Computed properties of Hf5Pd3 (P4/mmm)

The starting structure is a calculated one from the Alexandria database (agm005534920).

How was it computed?
Our DFT code relaxed the cell in r2SCAN, with our DFT code's soft PAW datasets, plane waves to 500 eV, Gaussian smearing of 0.1 eV. That geometry also served for the hybrid HSE06 (our DFT code). A copy was also relaxed with PBEsol (our DFT code) and the machine-learned potential MACE-MPA-0.

Computing times, on virtual CPUs of a shared AMD EPYC server
Method | k-points | One run
r2SCAN (our DFT code) | 12×12×3 | 90 s on 1 CPU
r2SCAN (VASP) | 12×12×3 | not given
PBEsol (our DFT code) | 12×12×3 | 47 s on 1 CPU
MVS (VASP) | 12×12×3 | not given
r2SCAN+SOC (our DFT code) | 12×12×3 | 1.7 min on 2 CPUs
HSE06 (our DFT code) | 11×11×3 | 44 s on 12 CPUs
MACE-MPA-0 | n/a | under 1 s on 1 CPU
One run is the wall time to compute the 8-atom cell from scratch, at fixed geometry with those k-points, plus any analysis of its bands, orbitals and charges, which differs between methods.

HSE06 tends to make a metal's bands too wide and its moments too large, so a GGA is often nearer to measurement. The density of states is a broadened average over interpolated bands, and can be 20% or more from the value at the Fermi level itself.

Where are the atoms?
{"space_group": "P4/mmm (No. 123)", "abc_angstrom": [3.266, 3.266, 14.315], "angles": [90, 90, 90], "sites": [["Pd", "1b", 0, 0, 0.5], ["Pd", "2h", 0.5, 0.5, 0.1136], ["Hf", "1a", 0, 0, 0], ["Hf", "2g", 0, 0, 0.2401], ["Hf", "2h", 0.5, 0.5, 0.3805]]}

What is known of its stability?
At 0 K, PBEsol finds no imaginary vibration at the zone centre.

What does the calculation predict?
Property | r2SCAN | HSE06 | PBEsol | MACE-MPA-0
Formation energy (eV/atom) | −0.530 | n/a | −0.531 | −0.555
Volume per atom (Å³) | 19.08 | n/a | 18.60 | 19.23
Bulk modulus (GPa) | n/a | n/a | 147 | 144
Density of states at E_F (states/eV per atom) | 0.73 | 0.55 | 0.81 | n/a
Shear modulus (GPa) | n/a | n/a | 51 | 50
Debye temperature from elasticity (K) | n/a | n/a | 244 | 245
Highest phonon at Γ (cm⁻¹) | n/a | n/a | 163 | 163

It has no band gap in r2SCAN. It has none in HSE06 either.